Relaxed structures: Be4CuZn

One point defect at a time was put into Be4CuZn: Cu vacancy; Cu-on-Zn antisite. The perfect cell has 48 atoms. Its lattice was held, and the atoms relaxed.

A neutral Cu vacancy in Be4CuZn (F-43m), 48-atom cell, relaxed in PBE (GPAW):
{"group": "F-43m", "cell": {"a": 12.219}, "sites": [["Be", "16e", 0.0625, 0.0625, 0.0625], ["Be", "16e", 0.0626, 0.0626, 0.5626], ["Be", "48h", 0.0622, 0.1873, 0.1873], ["Be", "48h", 0.0624, 0.1868, 0.6868], ["Cu", "4c", 0.25, 0.25, 0.25], ["Cu", "24f", 0, 0, 0.2492], ["Zn", "16e", 0.1253, 0.1253, 0.3747], ["Zn", "16e", 0.1286, 0.1286, 0.8714]]}

A neutral Cu-on-Zn antisite in Be4CuZn (F-43m), 48-atom cell, relaxed in PBE (GPAW):
{"group": "F-43m", "cell": {"a": 12.219}, "sites": [["Be", "16e", 0.1875, 0.1875, 0.1875], ["Be", "16e", 0.1877, 0.1877, 0.6877], ["Be", "48h", 0.0614, 0.0614, 0.1859], ["Be", "48h", 0.0622, 0.0622, 0.6878], ["Cu", "4a", 0, 0, 0], ["Cu", "16e", 0.1248, 0.1248, 0.8752], ["Cu", "16e", 0.1252, 0.1252, 0.3748], ["Zn", "4b", 0, 0, 0.5], ["Zn", "24g", 0.0001, 0.25, 0.25]]}
